Relaxed structures: Ge2Sb2S2Te3

In Ge2Sb2S2Te3, every Sb atom was replaced by Sc, As or Bi. Each began in the structure of Ge2Sb2S2Te3, and the atoms and the lattice relaxed within its symmetry.

Ge2Sc2S2Te3 (Cm), unstable to distortion according to a learned potential, relaxed in PBE (VASP):
{"group": "Cm", "cell": {"a": 12.807, "b": 5.73, "c": 9.05, "beta": 134.08}, "sites": [["Ge", "2a", 0.0031, 0.5, 0.0164], ["Ge", "2a", 0.2738, 0, 0.1824], ["S", "2a", 0.0161, 0, 0.0099], ["S", "2a", 0.3252, 0.5, 0.2481], ["Sc", "2a", 0.0695, 0, 0.3524], ["Sc", "2a", 0.4131, 0.5, 0.5982], ["Te", "2a", 0.1082, 0.5, 0.4127], ["Te", "2a", 0.2055, 0, 0.7929], ["Te", "2a", 0.3855, 0, 0.587]]}

Ge2As2S2Te3 (Cm), unstable to distortion according to a learned potential, relaxed in PBE (VASP):
{"group": "Cm", "cell": {"a": 13.313, "b": 5.671, "c": 9.237, "beta": 133.9}, "sites": [["As", "2a", 0.1815, 0.5, 0.5462], ["As", "2a", 0.3448, 0, 0.4682], ["Ge", "2a", 0.0776, 0, 0.8239], ["Ge", "2a", 0.4898, 0, 0.9836], ["S", "2a", 0.0096, 0, 0.9903], ["S", "2a", 0.0675, 0.5, 0.7681], ["Te", "2a", 0.2116, 0, 0.6113], ["Te", "2a", 0.3041, 0.5, 0.4024], ["Te", "2a", 0.4135, 0, 0.2061]]}

Ge2Bi2S2Te3 (Cm), unstable to distortion according to a learned potential, relaxed in r2SCAN (VASP):
{"group": "Cm", "cell": {"a": 13.563, "b": 6.038, "c": 9.692, "beta": 133.86}, "sites": [["Bi", "2a", 0.1823, 0.5, 0.7686], ["Bi", "2a", 0.2983, 0, 0.2188], ["Ge", "2a", 0.0048, 0.5, 0.0585], ["Ge", "2a", 0.0821, 0, 0.3439], ["S", "2a", 0.0277, 0, 0.0571], ["S", "2a", 0.066, 0.5, 0.3545], ["Te", "2a", 0.2234, 0, 0.8091], ["Te", "2a", 0.3089, 0.5, 0.1776], ["Te", "2a", 0.4065, 0, 0.6119]]}

Ge2Bi2S2Te3 (Cm), unstable to distortion according to a learned potential, relaxed in PBE (VASP):
{"group": "Cm", "cell": {"a": 13.618, "b": 6.06, "c": 9.712, "beta": 133.69}, "sites": [["Bi", "2a", 0.1796, 0.5, 0.7635], ["Bi", "2a", 0.2981, 0, 0.2187], ["Ge", "2a", 0.0075, 0.5, 0.0587], ["Ge", "2a", 0.083, 0, 0.3472], ["S", "2a", 0.0283, 0, 0.0573], ["S", "2a", 0.0665, 0.5, 0.3576], ["Te", "2a", 0.2254, 0, 0.8094], ["Te", "2a", 0.3067, 0.5, 0.1743], ["Te", "2a", 0.405, 0, 0.6133]]}

Ge2As2S2Te3 (Cm), held on the lattice of Ge2Sb2S2Te3, relaxed in r2SCAN (VASP):
{"group": "Cm", "cell": {"a": 13.303, "b": 5.926, "c": 9.51, "beta": 133.67}, "sites": [["As", "2a", 0.1931, 0.5, 0.8242], ["As", "2a", 0.3473, 0, 0.2466], ["Ge", "2a", 0.073, 0, 0.3241], ["Ge", "2a", 0.4835, 0, 0.0235], ["S", "2a", 0.016, 0, 0.0418], ["S", "2a", 0.0593, 0.5, 0.3466], ["Te", "2a", 0.2064, 0, 0.8079], ["Te", "2a", 0.3, 0.5, 0.1854], ["Te", "2a", 0.4215, 0, 0.5997]]}

Ge2As2S2Te3 (Cm), held on the lattice of Ge2Sb2S2Te3, relaxed in PBE (VASP):
{"group": "Cm", "cell": {"a": 13.363, "b": 5.956, "c": 9.532, "beta": 133.89}, "sites": [["As", "2a", 0.1937, 0.5, 0.8224], ["As", "2a", 0.3428, 0, 0.2397], ["Ge", "2a", 0.0758, 0, 0.3298], ["Ge", "2a", 0.4857, 0, 0.0237], ["S", "2a", 0.0163, 0, 0.0421], ["S", "2a", 0.0597, 0.5, 0.3489], ["Te", "2a", 0.2057, 0, 0.8078], ["Te", "2a", 0.2997, 0.5, 0.1859], ["Te", "2a", 0.4205, 0, 0.5998]]}
